Relaxed structures: MgB2H8

In MgB2H8, a fraction x of the Mg atoms was replaced by Cd. Every composition used one cell of 22 atoms with 2 of these sites, and the atoms and the lattice relaxed.

MgB2H8 (P42nm), unstable to distortion according to a learned potential, relaxed in PBEsol (VASP):
{"group": "P4_2nm", "cell": {"a": 5.722, "c": 5.6}, "sites": [["B", "4c", 0.2368, 0.7632, 0.7418], ["H", "4c", 0.1223, 0.1223, 0.3238], ["H", "4c", 0.2269, 0.7731, 0.5246], ["H", "8d", 0.044, 0.698, 0.8127], ["Mg", "2a", 0, 0, 0.0037]]}

CdB2H8 (P42nm), relaxed in r2SCAN (VASP):
{"group": "P4_2nm", "cell": {"a": 6.008, "c": 5.77}, "sites": [["B", "4c", 0.2292, 0.7708, 0.7387], ["Cd", "2a", 0, 0, 0.0079], ["H", "4c", 0.1331, 0.1331, 0.3067], ["H", "4c", 0.2045, 0.7955, 0.5334], ["H", "8d", 0.0536, 0.698, 0.8173]]}

CdB2H8 (P42nm), relaxed in PBEsol (VASP):
{"group": "P4_2nm", "cell": {"a": 5.922, "c": 5.736}, "sites": [["B", "4c", 0.2307, 0.7693, 0.7388], ["Cd", "2a", 0, 0, 0.0038], ["H", "4c", 0.1291, 0.1291, 0.31], ["H", "4c", 0.2038, 0.7962, 0.5308], ["H", "8d", 0.0518, 0.6922, 0.8179]]}
